Cubic MgZnSc4N4F4 from first principles

This crystal was modelled from MgAl2N2F2 (F-43m; itself made from MgCr2O4 by substitution) by replacing Al by Sc, then replacing 50% of the Mg by Zn in an ordered pattern.

The geometry is from PBE (VASP, 520 eV cutoff) under symmetry constraints. Single-point runs followed with the hybrid HSEsol (VASP). Values from the machine-learned potential SevenNet-0 follow a separate relaxation.

Computing times, on virtual CPUs of a shared server
Method | k-points | One run
PBE (VASP) | 5×5×5 | not given
r2SCAN (Quantum ESPRESSO) | 5×5×5 | 5.6 min on 8 CPUs
HSEsol (VASP) | 3×3×3 | not given
SevenNet-0 | n/a | under 1 s on 1 CPU
One run is the wall time to compute the 14-atom cell from scratch, at fixed geometry with those k-points, plus any analysis of its bands, orbitals and charges, which differs between methods.

The crystal is cubic (F-43m). Its primitive cell in POSCAR format:
MgZnSc4N4F4
1.0
0 4.5316 4.5316
4.5316 0 4.5316
4.5316 4.5316 0
N F Zn Mg Sc
4 4 1 1 4
Direct
0.1357 0.1357 0.1357
0.1357 0.593 0.1357
0.1357 0.1357 0.593
0.593 0.1357 0.1357
0.1384 0.6205 0.6205
0.6205 0.1384 0.6205
0.6205 0.6205 0.1384
0.6205 0.6205 0.6205
0 0 0
0.75 0.75 0.75
0.3635 0.3635 0.3635
0.9094 0.3635 0.3635
0.3635 0.3635 0.9094
0.3635 0.9094 0.3635

Mg has 4 F at 2.03 Å; Sc has 3 F at 2.34 and 3 N at 2.07 Å; Zn has 4 N at 2.13 Å.

Band gap (eV): PBE gives 1.85, HSEsol gives 2.93
Formation energy (eV/atom): PBE gives −2.091, SevenNet-0 gives −2.127
Volume per atom (Å³): PBE gives 13.29, SevenNet-0 gives 13.49
Mean static permittivity: PBE gives 13.5
Bulk modulus (GPa): PBE gives 97, SevenNet-0 gives 105
Harmonic-mean electron mass (m_e): PBE gives 0.398

In PBE the gap is indirect; the valence edge is mainly N p and Sc d.

At 0 K, PBE finds no imaginary vibration at the zone centre. Its PBE energy of mixing from MgSc2N2F2 and ZnSc2N2F2 in the F-43m structure is −58 meV/atom.